Relaxed structures: CrFe2

Biaxial strain was applied to CrFe2 in the (001) plane. Positive strain is tensile. Indices refer to the conventional cell of the ordered crystal (Fmmm). On the cubic axes of the simpler crystal in which Cr and Fe aren't told apart, (001) is of the type {110}. The atoms and the rest of the lattice relaxed, so that the only stress is the imposed one.

CrFe2 (Fmmm), -0.5% biaxial strain in the (001) plane, spin-polarized, relaxed in PBEsol (VASP):
{"group": "Fmmm", "cell": {"a": 2.845, "b": 3.849, "c": 11.821}, "sites": [["Cr", "4a", 0, 0, 0], ["Fe", "8i", 0, 0, 0.3336]]}

CrFe2 (Fmmm), +0.5% biaxial strain in the (001) plane, spin-polarized, relaxed in PBEsol (VASP):
{"group": "Fmmm", "cell": {"a": 2.874, "b": 3.888, "c": 11.728}, "sites": [["Cr", "4a", 0, 0, 0], ["Fe", "8i", 0, 0, 0.3337]]}

CrFe2 (Fmmm), +1% biaxial strain in the (001) plane, spin-polarized, relaxed in PBEsol (VASP):
{"group": "Fmmm", "cell": {"a": 2.888, "b": 3.907, "c": 11.682}, "sites": [["Cr", "4a", 0, 0, 0], ["Fe", "8i", 0, 0, 0.3337]]}

CrFe2 (Fmmm), +1% biaxial strain in the (001) plane, other dimensions held, spin-polarized, relaxed in PBEsol (VASP):
{"group": "Fmmm", "cell": {"a": 2.888, "b": 3.907, "c": 11.775}, "sites": [["Cr", "4a", 0, 0, 0], ["Fe", "8i", 0, 0, 0.3337]]}
